Crystal record: Cu2CdSiS4 (Aem2)

Cu2CdSiS4 was modelled from Cu2CdSiS4 (I-42m) by rearranging the Si and Cu atoms into a pattern of space group Aem2.

Structure relaxed by r2SCAN in our DFT code. Also run on that structure: the hybrid HSE06 (our DFT code). Relaxed separately: PBEsol (our DFT code).

Computing times, on virtual CPUs of a shared AMD EPYC server
Method | k-points | One run
r2SCAN (our DFT code) | 5×5×4 | 3.4 min on 1 CPU
r2SCAN (GPAW) | 5×5×4 | not given
PBEsol (our DFT code) | 5×5×4 | 2.1 min on 1 CPU
r2SCAN+SOC (our DFT code) | 5×5×4 | 1.9 min on 4 CPUs
HSE06 (our DFT code) | 5×5×4 | 2 min on 8 CPUs
One run is the wall time to compute the 16-atom cell from scratch, at fixed geometry with those k-points, plus any analysis of its bands, orbitals and charges, which differs between methods.

The formation energy's elemental references include the S8 molecule. HSE06 tends to make a metal's bands too wide and its moments too large, so a GGA is often nearer to measurement. The density of states is a broadened average over interpolated bands, and can be 20% or more from the value at the Fermi level itself.

data_Cu2CdSiS4
_symmetry_space_group_name_H-M 'Aem2'
_symmetry_Int_Tables_number 39
_cell_length_a 7.561
_cell_length_b 7.613
_cell_length_c 10.821
_cell_angle_alpha 90
_cell_angle_beta 90
_cell_angle_gamma 90
loop_
_atom_site_label
_atom_site_fract_x
_atom_site_fract_y
_atom_site_fract_z
Cu1 0.2351 0.25 0.2495
S1 0.2394 0.0189 0.1136
S2 0.0083 0.25 0.3973
S3 0.4684 0.25 0.3782
Si1 0 0 0.013
Cu2 0.5 0 0.4852
Cd1 0.7291 0.25 0.2495

At 0 K, the machine-learned potential PET-OMat-S finds no imaginary vibration in a supercell of 64 atoms. In r2SCAN another ordering, of space group I-42m, lies 137 meV/atom lower.

Method | Formation energy (eV/atom) | Volume per atom (Å³) | Density of states within 0.4 eV of E_F (states/eV per atom)
r2SCAN | −0.523 | 19.46 | 0.20
HSE06 | n/a | n/a | 0.11
PBEsol | −0.437 | 18.95 | 0.22

It has no band gap in r2SCAN, and the states at the Fermi level are mainly S p and Cu d. It has none in HSE06 either.

A sample of this composition has been made, with a cell that fits Pmn21 (Treece et al., 2023).